Relaxed structures: CaSrF2

In CaSrF2, every Ca atom was replaced by Mg or Ra. Each began in the structure of CaSrF2, and the atoms and the lattice relaxed within its symmetry.

CaSrF2 (R-3m), relaxed in r2SCAN (our DFT code):
{"group": "R-3m", "cell": {"a": 3.986, "c": 19.469}, "sites": [["Ca", "3a", 0, 0, 0], ["F", "6c", 0, 0, 0.3731], ["Sr", "3b", 0, 0, 0.5]]}

CaSrF2 (R-3m), relaxed in PBEsol (our DFT code):
{"group": "R-3m", "cell": {"a": 3.933, "c": 19.511}, "sites": [["Ca", "3a", 0, 0, 0], ["F", "6c", 0, 0, 0.3744], ["Sr", "3b", 0, 0, 0.5]]}

CaSrF2 (R-3m), relaxed in vdW-DF3-opt1 (Quantum ESPRESSO):
{"group": "R-3m", "cell": {"a": 3.922, "c": 19.474}, "sites": [["Ca", "3a", 0, 0, 0], ["F", "6c", 0, 0, 0.3742], ["Sr", "3b", 0, 0, 0.5]]}

CaSrF2 (R-3m), relaxed in r2SCAN+rVV10 (our DFT code):
{"group": "R-3m", "cell": {"a": 3.969, "c": 19.369}, "sites": [["Ca", "3a", 0, 0, 0], ["F", "6c", 0, 0, 0.373], ["Sr", "3b", 0, 0, 0.5]]}

CaSrF2 (R-3m), relaxed in HSE06 (our DFT code):
{"group": "R-3m", "cell": {"a": 4.001, "c": 19.691}, "sites": [["Ca", "3a", 0, 0, 0], ["F", "6c", 0, 0, 0.3738], ["Sr", "3b", 0, 0, 0.5]]}

CaSrF2 (R-3m), relaxed in LDA (SIESTA):
{"group": "R-3m", "cell": {"a": 3.843, "c": 19.135}, "sites": [["Ca", "3a", 0, 0, 0], ["F", "6c", 0, 0, 0.3738], ["Sr", "3b", 0, 0, 0.5]]}

MgSrF2 (R-3m), relaxed in PBEsol (our DFT code):
{"group": "R-3m", "cell": {"a": 3.658, "c": 19.435}, "sites": [["F", "6c", 0, 0, 0.3742], ["Mg", "3a", 0, 0, 0], ["Sr", "3b", 0, 0, 0.5]]}

MgSrF2 (R-3m), relaxed in vdW-DF3-opt1 (Quantum ESPRESSO):
{"group": "R-3m", "cell": {"a": 3.634, "c": 19.516}, "sites": [["F", "6c", 0, 0, 0.3742], ["Mg", "3a", 0, 0, 0], ["Sr", "3b", 0, 0, 0.5]]}

MgSrF2 (R-3m), relaxed in r2SCAN+rVV10 (our DFT code):
{"group": "R-3m", "cell": {"a": 3.662, "c": 19.378}, "sites": [["F", "6c", 0, 0, 0.3726], ["Mg", "3a", 0, 0, 0], ["Sr", "3b", 0, 0, 0.5]]}

MgSrF2 (R-3m), relaxed in HSE06 (our DFT code):
{"group": "R-3m", "cell": {"a": 3.687, "c": 19.661}, "sites": [["F", "6c", 0, 0, 0.3737], ["Mg", "3a", 0, 0, 0], ["Sr", "3b", 0, 0, 0.5]]}

MgSrF2 (R-3m), relaxed in LDA (SIESTA):
{"group": "R-3m", "cell": {"a": 3.583, "c": 19.178}, "sites": [["F", "6c", 0, 0, 0.374], ["Mg", "3a", 0, 0, 0], ["Sr", "3b", 0, 0, 0.5]]}

RaSrF2 (R-3m), relaxed in PBEsol (our DFT code):
{"group": "R-3m", "cell": {"a": 4.522, "c": 19.825}, "sites": [["F", "6c", 0, 0, 0.3789], ["Ra", "3a", 0, 0, 0], ["Sr", "3b", 0, 0, 0.5]]}

RaSrF2 (R-3m), relaxed in r2SCAN+rVV10 (our DFT code):
{"group": "R-3m", "cell": {"a": 4.557, "c": 19.847}, "sites": [["F", "6c", 0, 0, 0.3783], ["Ra", "3a", 0, 0, 0], ["Sr", "3b", 0, 0, 0.5]]}

RaSrF2 (R-3m), relaxed in HSE06 (our DFT code):
{"group": "R-3m", "cell": {"a": 4.587, "c": 20.086}, "sites": [["F", "6c", 0, 0, 0.3791], ["Ra", "3a", 0, 0, 0], ["Sr", "3b", 0, 0, 0.5]]}
